Computed properties of NiMoSb2 (P63/mmc)

NiMoSb2 was derived from NiWP2 (P63/mmc) by replacing P by Sb, then replacing W by Mo.

How was it computed?
Structure relaxed by r2SCAN in our DFT code. Also run on that structure: LDA+SOC (VASP). Relaxed separately: the hybrid HSE06 (our DFT code) and PBEsol (our DFT code).

Computing times, on virtual CPUs of a shared AMD EPYC server
Method | k-points | One run
r2SCAN (our DFT code) | 12×12×3 | 46 s on 1 CPU
r2SCAN (VASP) | 12×12×3 | not given
PBEsol (our DFT code) | 12×12×3 | 32 s on 1 CPU
LDA+SOC (VASP) | 12×12×3 | not given
SCAN (VASP) | 12×12×3 | not given
HSE06 (our DFT code) | 10×10×3 | 32 s on 8 CPUs
PBEsol+DMFT (w2dynamics) | 10×10×4 | not given
One run is the wall time to compute the 8-atom cell from scratch, at fixed geometry with those k-points, plus any analysis of its bands, orbitals and charges, which differs between methods. DMFT's k-points and times are for primitive cells, which can have fewer atoms, and one run covers its bands and all the iterations of its loop.

The properties listed below are for a state with no moment on Ni. HSE06 tends to make a metal's bands too wide and its moments too large, so a GGA is often nearer to measurement. The density of states is a broadened average over interpolated bands, and can be 20% or more from the value at the Fermi level itself.

Where are the atoms?
The crystal is hexagonal (P63/mmc). Its primitive cell in extended XYZ format, in Å:
8
Lattice="3.7774 0 0 -1.8887 3.2713 0 0 0 12.0833" pbc="T T T"
Sb 0 2.181 1.343
Sb 1.889 1.09 10.741
Sb 1.889 1.09 7.384
Sb 0 2.181 4.699
Ni 0 0 0
Ni 0 0 6.042
Mo 0 0 3.021
Mo 0 0 9.062

What is known of its stability?
At 0 K, PBEsol finds no imaginary vibration at the zone centre.

What does the calculation predict?
Property | Method and value
Formation energy (eV/atom) | r2SCAN gives −0.004, HSE06 gives −0.063, PBEsol gives −0.038
Volume per atom (Å³) | r2SCAN gives 18.66, HSE06 gives 18.25, PBEsol gives 18.27
Bulk modulus (GPa) | r2SCAN gives 135, HSE06 gives 146, PBEsol gives 143
Density of states at E_F (states/eV per atom) | r2SCAN gives 0.42, HSE06 gives 0.28, PBEsol gives 0.46, LDA+SOC gives 0.49
Shear modulus (GPa) | r2SCAN gives 68, HSE06 gives 73, PBEsol gives 67
Debye temperature from elasticity (K) | r2SCAN gives 348, HSE06 gives 357, PBEsol gives 344
Highest phonon at Γ (cm⁻¹) | HSE06 gives 246, PBEsol gives 241

It has no band gap in r2SCAN, and the states at the Fermi level are mainly Mo d and Ni d. It has none in HSE06 either. Dynamical mean-field theory (PBEsol+DMFT in w2dynamics; U = 3.2 eV and J = 0.53 eV on Mo d; U = 8.5 eV and J = 0.93 eV on Ni d; a static U of 2 eV on Sb p) describes the paramagnet at 600 K. Such results depend on U and J, and some true Mott insulators stay metals. The paramagnet is a Fermi liquid. It has a mass enhancement of 1.2 and no large unscreened d moment.